Relaxed structures: Th

In pure Th, a fraction x of the Th atoms was replaced by Na. Every composition used one cell of 8 atoms, and the atoms and the lattice relaxed.

Th (Fm-3m), relaxed in r2SCAN:
{"group": "Fm-3m", "cell": {"a": 5.04}, "sites": [["Th", "4a", 0, 0, 0]]}

Th (Fm-3m), relaxed in PBEsol:
{"group": "Fm-3m", "cell": {"a": 4.954}, "sites": [["Th", "4a", 0, 0, 0]]}

Th (Fm-3m), relaxed in r2SCAN+SOC:
{"group": "Fm-3m", "cell": {"a": 5.056}, "sites": [["Th", "4a", 0, 0, 0]]}

NaTh3 (Pm-3m), relaxed in PBEsol:
{"group": "Pm-3m", "cell": {"a": 4.951}, "sites": [["Na", "1a", 0, 0, 0], ["Th", "3c", 0, 0.5, 0.5]]}

NaTh3 (Pm-3m), relaxed in r2SCAN+SOC:
{"group": "Pm-3m", "cell": {"a": 5.042}, "sites": [["Na", "1a", 0, 0, 0], ["Th", "3c", 0, 0.5, 0.5]]}

NaTh (Cmmm), relaxed in r2SCAN:
{"group": "Cmmm", "cell": {"a": 3.422, "b": 5.806, "c": 6.755}, "sites": [["Na", "2a", 0, 0, 0], ["Th", "2c", 0, 0.5, 0.5]]}

NaTh (Cmmm), relaxed in PBEsol:
{"group": "Cmmm", "cell": {"a": 3.379, "b": 5.72, "c": 6.618}, "sites": [["Na", "2a", 0, 0, 0], ["Th", "2c", 0, 0.5, 0.5]]}

NaTh (Cmmm), relaxed in r2SCAN+SOC:
{"group": "Cmmm", "cell": {"a": 3.425, "b": 5.805, "c": 6.756}, "sites": [["Na", "2a", 0, 0, 0], ["Th", "2c", 0, 0.5, 0.5]]}

Na (Fm-3m), relaxed in r2SCAN:
{"group": "Fm-3m", "cell": {"a": 5.324}, "sites": [["Na", "4a", 0, 0, 0]]}

Na (Fm-3m), relaxed in r2SCAN+SOC:
{"group": "Fm-3m", "cell": {"a": 5.323}, "sites": [["Na", "4a", 0, 0, 0]]}
